Relaxed structures: TaNbP2

In TaNbP2, every P atom was replaced by N, Sb or Bi. Each began in the structure of TaNbP2, and the atoms and the lattice relaxed within its symmetry.

TaNbP2 (Cm), relaxed in r2SCAN (VASP):
{"group": "Cm", "cell": {"a": 11.904, "b": 3.331, "c": 6.661, "beta": 106.24}, "sites": [["Nb", "2a", 0.0001, 0.5, 0.7502], ["Nb", "2a", 0.2505, 0, 0.8756], ["P", "2a", 0.167, 0.5, 0.0839], ["P", "2a", 0.1673, 0.5, 0.5832], ["P", "2a", 0.4167, 0.5, 0.4582], ["P", "2a", 0.4176, 0.5, 0.9591], ["Ta", "2a", 0.0003, 0.5, 0.25], ["Ta", "2a", 0.25, 0, 0.3745]]}

TaNbP2 (Cm), relaxed in WC (SIESTA):
{"group": "Cm", "cell": {"a": 11.819, "b": 3.32, "c": 6.64, "beta": 106.3}, "sites": [["Nb", "2a", 0.2502, 0, 0.8755], ["Nb", "2a", 0.5, 0, 0.7502], ["P", "2a", 0.1672, 0.5, 0.0841], ["P", "2a", 0.1675, 0.5, 0.5831], ["P", "2a", 0.4169, 0.5, 0.4583], ["P", "2a", 0.4177, 0.5, 0.9592], ["Ta", "2a", 0, 0.5, 0.2499], ["Ta", "2a", 0.2499, 0, 0.3745]]}

TaNbN2 (Cm), relaxed in r2SCAN (VASP):
{"group": "Cm", "cell": {"a": 10.683, "b": 2.905, "c": 5.812, "beta": 105.78}, "sites": [["N", "2a", 0.1678, 0.5, 0.087], ["N", "2a", 0.168, 0.5, 0.5808], ["N", "2a", 0.4167, 0.5, 0.4567], ["N", "2a", 0.4191, 0.5, 0.9612], ["Nb", "2a", 0.2498, 0, 0.8752], ["Nb", "2a", 0.4996, 0, 0.7503], ["Ta", "2a", 0.2492, 0, 0.3742], ["Ta", "2a", 0.4994, 0, 0.2491]]}

TaNbN2 (Cm), relaxed in PBE (VASP):
{"group": "Cm", "cell": {"a": 10.716, "b": 2.914, "c": 5.829, "beta": 105.77}, "sites": [["N", "2a", 0.1678, 0.5, 0.0865], ["N", "2a", 0.168, 0.5, 0.5814], ["N", "2a", 0.4168, 0.5, 0.4571], ["N", "2a", 0.419, 0.5, 0.9608], ["Nb", "2a", 0.2497, 0, 0.8751], ["Nb", "2a", 0.4997, 0, 0.7503], ["Ta", "2a", 0.2492, 0, 0.3744], ["Ta", "2a", 0.4993, 0, 0.2491]]}

TaNbN2 (Cm), relaxed in WC (SIESTA):
{"group": "Cm", "cell": {"a": 10.651, "b": 2.895, "c": 5.792, "beta": 105.77}, "sites": [["N", "2a", 0.1677, 0.5, 0.0873], ["N", "2a", 0.1679, 0.5, 0.5806], ["N", "2a", 0.4166, 0.5, 0.4563], ["N", "2a", 0.419, 0.5, 0.9615], ["Nb", "2a", 0.2498, 0, 0.8752], ["Nb", "2a", 0.4998, 0, 0.7503], ["Ta", "2a", 0.2493, 0, 0.3744], ["Ta", "2a", 0.4994, 0, 0.2492]]}

TaNbSb2 (Cm), relaxed in r2SCAN (VASP):
{"group": "Cm", "cell": {"a": 12.794, "b": 3.716, "c": 7.454, "beta": 106.9}, "sites": [["Nb", "2a", 0.2489, 0, 0.8748], ["Nb", "2a", 0.4987, 0, 0.7496], ["Sb", "2a", 0.1685, 0.5, 0.0839], ["Sb", "2a", 0.1688, 0.5, 0.5846], ["Sb", "2a", 0.4183, 0.5, 0.4593], ["Sb", "2a", 0.4191, 0.5, 0.9597], ["Ta", "2a", 0.248, 0, 0.3733], ["Ta", "2a", 0.4992, 0, 0.2496]]}

TaNbSb2 (Cm), relaxed in PBE (VASP):
{"group": "Cm", "cell": {"a": 12.806, "b": 3.733, "c": 7.491, "beta": 106.98}, "sites": [["Nb", "2a", 0.2487, 0, 0.8746], ["Nb", "2a", 0.4985, 0, 0.7495], ["Sb", "2a", 0.1688, 0.5, 0.0837], ["Sb", "2a", 0.169, 0.5, 0.585], ["Sb", "2a", 0.4187, 0.5, 0.4599], ["Sb", "2a", 0.4192, 0.5, 0.9594], ["Ta", "2a", 0.2477, 0, 0.3732], ["Ta", "2a", 0.4989, 0, 0.2494]]}

TaNbSb2 (Cm), relaxed in WC (SIESTA):
{"group": "Cm", "cell": {"a": 12.708, "b": 3.718, "c": 7.462, "beta": 107.02}, "sites": [["Nb", "2a", 0.2484, 0, 0.8744], ["Nb", "2a", 0.4984, 0, 0.7495], ["Sb", "2a", 0.169, 0.5, 0.0842], ["Sb", "2a", 0.1692, 0.5, 0.5847], ["Sb", "2a", 0.4188, 0.5, 0.4597], ["Sb", "2a", 0.4195, 0.5, 0.9599], ["Ta", "2a", 0.2475, 0, 0.3731], ["Ta", "2a", 0.4986, 0, 0.2493]]}

TaNbBi2 (Cm), relaxed in r2SCAN (VASP):
{"group": "Cm", "cell": {"a": 13.151, "b": 3.82, "c": 7.642, "beta": 106.99}, "sites": [["Bi", "2a", 0.0805, 0, 0.0406], ["Bi", "2a", 0.0818, 0, 0.5414], ["Bi", "2a", 0.331, 0, 0.4148], ["Bi", "2a", 0.3313, 0, 0.9162], ["Nb", "2a", 0.0019, 0.5, 0.2511], ["Nb", "2a", 0.2507, 0.5, 0.1241], ["Ta", "2a", 0.0009, 0.5, 0.7508], ["Ta", "2a", 0.2524, 0.5, 0.6262]]}

TaNbBi2 (Cm), relaxed in PBE (VASP):
{"group": "Cm", "cell": {"a": 13.124, "b": 3.838, "c": 7.73, "beta": 107.15}, "sites": [["Bi", "2a", 0.0799, 0, 0.0402], ["Bi", "2a", 0.0812, 0, 0.5406], ["Bi", "2a", 0.3305, 0, 0.414], ["Bi", "2a", 0.3307, 0, 0.9165], ["Nb", "2a", 0.002, 0.5, 0.251], ["Nb", "2a", 0.2516, 0.5, 0.1251], ["Ta", "2a", 0.0008, 0.5, 0.7506], ["Ta", "2a", 0.2538, 0.5, 0.6272]]}

TaNbBi2 (Cm), relaxed in WC (SIESTA):
{"group": "Cm", "cell": {"a": 12.997, "b": 3.828, "c": 7.687, "beta": 107.16}, "sites": [["Bi", "2a", 0.1697, 0.5, 0.0839], ["Bi", "2a", 0.1698, 0.5, 0.5856], ["Bi", "2a", 0.4191, 0.5, 0.4598], ["Bi", "2a", 0.4204, 0.5, 0.9603], ["Nb", "2a", 0.2483, 0, 0.8745], ["Nb", "2a", 0.4976, 0, 0.749], ["Ta", "2a", 0.2463, 0, 0.3725], ["Ta", "2a", 0.4983, 0, 0.2492]]}
